Relaxed structures: CaMg2As2

One point defect at a time was put into CaMg2As2: Ca-on-Mg antisite; H interstitial. The perfect cell has 30 atoms. Its lattice was held, and the atoms relaxed.

A neutral Ca-on-Mg antisite in CaMg2As2 (P-3m1), 30-atom cell, relaxed in PBE (VASP):
{"group": "P31m", "cell": {"a": 7.582, "c": 14.292}, "sites": [["As", "1a", 0, 0, 0.3807], ["As", "1a", 0, 0, 0.8758], ["As", "2b", "1/3", "2/3", 0.3774], ["As", "2b", "1/3", "2/3", 0.8743], ["As", "3c", 0, 0.6505, 0.1221], ["As", "3c", 0, 0.6665, 0.625], ["Ca", "1a", 0, 0, 0.1807], ["Ca", "3c", 0, 0.3325, 0.5016], ["Ca", "3c", 0, 0.3355, 0.9975], ["Mg", "1a", 0, 0, 0.6829], ["Mg", "2b", "1/3", "2/3", 0.1832], ["Mg", "2b", "1/3", "2/3", 0.6832], ["Mg", "3c", 0, 0.6615, 0.3187], ["Mg", "3c", 0, 0.6668, 0.8162]]}

A neutral H interstitial in CaMg2As2 (P-3m1), 30-atom cell, spin-polarized, relaxed in PBE (VASP):
31
Lattice="0 7.5824 0 -6.5665 -3.7912 0 0 0 14.2917" pbc="T T T"
Ca -4.335 -0.004 0.098
Ca -0.072 -0.004 0.098
Ca -2.203 3.687 0.099
H -2.203 1.227 0.328
As -6.532 -1.274 1.864
As -4.442 2.517 1.864
As -2.203 6.223 1.864
Mg -2.203 1.225 2.57
Mg -4.392 5.016 2.701
Mg -0.015 5.016 2.701
Mg -4.387 2.485 4.585
Mg -0.02 2.485 4.585
Mg -2.203 6.286 4.584
As -2.203 1.225 5.404
As -4.392 5.016 5.441
As -0.015 5.016 5.441
Ca -4.394 -0.039 7.183
Ca -2.203 3.755 7.183
Ca -0.013 7.543 7.183
As -4.398 2.492 8.979
As -0.009 2.492 8.979
As -2.203 6.273 8.979
Mg -2.203 1.225 9.722
Mg -4.392 5.016 9.823
Mg -0.015 5.016 9.823
Mg -6.552 -1.286 11.729
Mg -4.421 2.505 11.729
Mg -2.203 6.247 11.729
As -2.203 1.225 12.5
As -4.392 5.016 12.582
As -0.015 5.016 12.582
